Relaxed structures: CSi5

Biaxial strain was applied to CSi5 in the (0001) plane. Positive strain is tensile. The atoms and the rest of the lattice relaxed, so that the only stress is the imposed one.

CSi5 (R32), relaxed in HSE06 (VASP):
{"group": "R32", "cell": {"a": 6.165, "c": 17.594}, "sites": [["C", "6c", 0, 0, 0.4507], ["Si", "6c", 0, 0, 0.0878], ["Si", "6c", 0, 0, 0.2173], ["Si", "18f", 0.0206, 0.2942, 0.4011]]}

CSi5 (R32), relaxed in N12 (VASP):
{"group": "R32", "cell": {"a": 6.07, "c": 17.258}, "sites": [["C", "6c", 0, 0, 0.4516], ["Si", "6c", 0, 0, 0.0824], ["Si", "6c", 0, 0, 0.2142], ["Si", "18f", 0.0236, 0.2941, 0.4012]]}

CSi5 (R32), -1% biaxial strain in the (0001) plane, relaxed in HSE06 (VASP):
{"group": "R32", "cell": {"a": 6.103, "c": 17.632}, "sites": [["C", "6c", 0, 0, 0.4512], ["Si", "6c", 0, 0, 0.087], ["Si", "6c", 0, 0, 0.2161], ["Si", "18f", 0.0222, 0.2943, 0.401]]}

CSi5 (R32), -1% biaxial strain in the (0001) plane, relaxed in PBEsol (VASP):
{"group": "R32", "cell": {"a": 6.097, "c": 17.621}, "sites": [["C", "6c", 0, 0, 0.4526], ["Si", "6c", 0, 0, 0.0834], ["Si", "6c", 0, 0, 0.2136], ["Si", "18f", 0.025, 0.2936, 0.4011]]}

CSi5 (R32), -1% biaxial strain in the (0001) plane, relaxed in r2SCAN (VASP):
{"group": "R32", "cell": {"a": 6.121, "c": 17.729}, "sites": [["C", "6c", 0, 0, 0.4496], ["Si", "6c", 0, 0, 0.0887], ["Si", "6c", 0, 0, 0.2173], ["Si", "18f", 0.0206, 0.2947, 0.4007]]}

CSi5 (R32), -1% biaxial strain in the (0001) plane, relaxed in N12 (VASP):
{"group": "R32", "cell": {"a": 6.008, "c": 17.308}, "sites": [["C", "6c", 0, 0, 0.4522], ["Si", "6c", 0, 0, 0.0812], ["Si", "6c", 0, 0, 0.2126], ["Si", "18f", 0.0259, 0.2943, 0.401]]}

CSi5 (R32), -0.5% biaxial strain in the (0001) plane, relaxed in HSE06 (VASP):
{"group": "R32", "cell": {"a": 6.134, "c": 17.615}, "sites": [["C", "6c", 0, 0, 0.4509], ["Si", "6c", 0, 0, 0.0874], ["Si", "6c", 0, 0, 0.2167], ["Si", "18f", 0.0213, 0.2942, 0.401]]}

CSi5 (R32), -0.5% biaxial strain in the (0001) plane, relaxed in PBEsol (VASP):
{"group": "R32", "cell": {"a": 6.128, "c": 17.598}, "sites": [["C", "6c", 0, 0, 0.4524], ["Si", "6c", 0, 0, 0.0839], ["Si", "6c", 0, 0, 0.2144], ["Si", "18f", 0.0239, 0.2935, 0.4012]]}

CSi5 (R32), -0.5% biaxial strain in the (0001) plane, relaxed in r2SCAN (VASP):
{"group": "R32", "cell": {"a": 6.152, "c": 17.715}, "sites": [["C", "6c", 0, 0, 0.4493], ["Si", "6c", 0, 0, 0.0891], ["Si", "6c", 0, 0, 0.2179], ["Si", "18f", 0.0199, 0.2947, 0.4007]]}

CSi5 (R32), -0.5% biaxial strain in the (0001) plane, relaxed in N12 (VASP):
{"group": "R32", "cell": {"a": 6.039, "c": 17.283}, "sites": [["C", "6c", 0, 0, 0.4519], ["Si", "6c", 0, 0, 0.0818], ["Si", "6c", 0, 0, 0.2134], ["Si", "18f", 0.0247, 0.2942, 0.4011]]}

CSi5 (R32), +0.5% biaxial strain in the (0001) plane, relaxed in HSE06 (VASP):
{"group": "R32", "cell": {"a": 6.196, "c": 17.577}, "sites": [["C", "6c", 0, 0, 0.4505], ["Si", "6c", 0, 0, 0.0882], ["Si", "6c", 0, 0, 0.2179], ["Si", "18f", 0.02, 0.2942, 0.4012]]}

CSi5 (R32), +0.5% biaxial strain in the (0001) plane, relaxed in PBEsol (VASP):
{"group": "R32", "cell": {"a": 6.189, "c": 17.555}, "sites": [["C", "6c", 0, 0, 0.452], ["Si", "6c", 0, 0, 0.0849], ["Si", "6c", 0, 0, 0.2158], ["Si", "18f", 0.0221, 0.2933, 0.4013]]}

CSi5 (R32), +0.5% biaxial strain in the (0001) plane, relaxed in r2SCAN (VASP):
{"group": "R32", "cell": {"a": 6.214, "c": 17.685}, "sites": [["C", "6c", 0, 0, 0.4486], ["Si", "6c", 0, 0, 0.0898], ["Si", "6c", 0, 0, 0.2189], ["Si", "18f", 0.0187, 0.2948, 0.4009]]}

CSi5 (R32), +0.5% biaxial strain in the (0001) plane, relaxed in N12 (VASP):
{"group": "R32", "cell": {"a": 6.1, "c": 17.236}, "sites": [["C", "6c", 0, 0, 0.4514], ["Si", "6c", 0, 0, 0.0829], ["Si", "6c", 0, 0, 0.215], ["Si", "18f", 0.0226, 0.2941, 0.4013]]}

CSi5 (R32), +1% biaxial strain in the (0001) plane, relaxed in HSE06 (VASP):
{"group": "R32", "cell": {"a": 6.227, "c": 17.56}, "sites": [["C", "6c", 0, 0, 0.4503], ["Si", "6c", 0, 0, 0.0885], ["Si", "6c", 0, 0, 0.2184], ["Si", "18f", 0.0194, 0.2943, 0.4012]]}

CSi5 (R32), +1% biaxial strain in the (0001) plane, relaxed in PBEsol (VASP):
{"group": "R32", "cell": {"a": 6.22, "c": 17.531}, "sites": [["C", "6c", 0, 0, 0.4518], ["Si", "6c", 0, 0, 0.0852], ["Si", "6c", 0, 0, 0.2164], ["Si", "18f", 0.0214, 0.2933, 0.4014]]}

CSi5 (R32), +1% biaxial strain in the (0001) plane, relaxed in r2SCAN (VASP):
{"group": "R32", "cell": {"a": 6.245, "c": 17.671}, "sites": [["C", "6c", 0, 0, 0.4484], ["Si", "6c", 0, 0, 0.09], ["Si", "6c", 0, 0, 0.2194], ["Si", "18f", 0.0182, 0.2948, 0.4009]]}

CSi5 (R32), +1% biaxial strain in the (0001) plane, relaxed in N12 (VASP):
{"group": "R32", "cell": {"a": 6.13, "c": 17.214}, "sites": [["C", "6c", 0, 0, 0.4511], ["Si", "6c", 0, 0, 0.0833], ["Si", "6c", 0, 0, 0.2156], ["Si", "18f", 0.0218, 0.2941, 0.4013]]}

CSi5 (R32), +1% biaxial strain in the (0001) plane, other dimensions held, relaxed in HSE06 (VASP):
{"group": "R32", "cell": {"a": 6.227, "c": 17.593}, "sites": [["C", "6c", 0, 0, 0.4503], ["Si", "6c", 0, 0, 0.0886], ["Si", "6c", 0, 0, 0.2183], ["Si", "18f", 0.0194, 0.2943, 0.4012]]}

CSi5 (R32), +1% biaxial strain in the (0001) plane, other dimensions held, relaxed in PBEsol (VASP):
{"group": "R32", "cell": {"a": 6.22, "c": 17.575}, "sites": [["C", "6c", 0, 0, 0.4517], ["Si", "6c", 0, 0, 0.0854], ["Si", "6c", 0, 0, 0.2164], ["Si", "18f", 0.0215, 0.2933, 0.4014]]}

CSi5 (R32), +1% biaxial strain in the (0001) plane, other dimensions held, relaxed in r2SCAN (VASP):
{"group": "R32", "cell": {"a": 6.245, "c": 17.698}, "sites": [["C", "6c", 0, 0, 0.4482], ["Si", "6c", 0, 0, 0.0902], ["Si", "6c", 0, 0, 0.2194], ["Si", "18f", 0.0181, 0.2949, 0.4009]]}

CSi5 (R32), +1% biaxial strain in the (0001) plane, other dimensions held, relaxed in N12 (VASP):
{"group": "R32", "cell": {"a": 6.13, "c": 17.26}, "sites": [["C", "6c", 0, 0, 0.4511], ["Si", "6c", 0, 0, 0.0836], ["Si", "6c", 0, 0, 0.2156], ["Si", "18f", 0.0218, 0.2942, 0.4013]]}
